Crystal record: W4SeTe7 (P3m1)

The starting structure is that of WTe2 (P6_3/mmc), with 1/8 of the Te replaced by Se in one ordered arrangement.

How was it computed?
Structure relaxed by rev-vdW-DF2 in the program VASP. Also run on that structure: the hybrid HSE06@PBE (GPAW) and r2SCAN (VASP).

Computing times, on virtual CPUs of a shared server
Method | k-points | One run
rev-vdW-DF2 (VASP) | 11×11×1 | not given
r2SCAN (VASP) | 11×11×1 | not given
HSE06@PBE (GPAW) | 6×6×1 | 4.9 min on 4 CPUs
One run is the wall time to compute the 12-atom cell from scratch, at fixed geometry with those k-points, plus any analysis of its bands, orbitals and charges, which differs between methods.

The HSE06@PBE k-mesh misses a band edge, which was reached by a step of 0.09 eV along the rev-vdW-DF2 bands. Spin-orbit coupling is left out of the properties listed below, though the crystal holds Te and W.

Where are the atoms?
The crystal is trigonal (P3m1). Its primitive cell in POSCAR format:
W4SeTe7
1.0
3.5052 0 0
-1.7526 -3.0356 0
0 0 -27.9794
Se Te W
1 7 4
Direct
0.6667 0.3333 0.5615
0.3333 0.6667 0.9385
0.3333 0.6667 0.8073
0.6667 0.3333 0.6848
0.6667 0.3333 0.0606
0.3333 0.6667 0.4449
0.3333 0.6667 0.3137
0.6667 0.3333 0.1917
0.6667 0.3333 0.8728
0.3333 0.6667 0.6188
0.6667 0.3333 0.3793
0.3333 0.6667 0.1261

What does the calculation predict?
Property | Method and value
Band gap (eV) | rev-vdW-DF2 gives 0.60, HSE06@PBE gives 1.03, r2SCAN gives 0.69
Formation energy (eV/atom) | rev-vdW-DF2 gives −0.102
Volume per atom (Å³) | rev-vdW-DF2 gives 24.81
Harmonic-mean hole mass (m_e) | rev-vdW-DF2 gives 1.36

In rev-vdW-DF2 the gap is indirect; the valence edge is mainly W d; the conduction edge is mainly W d.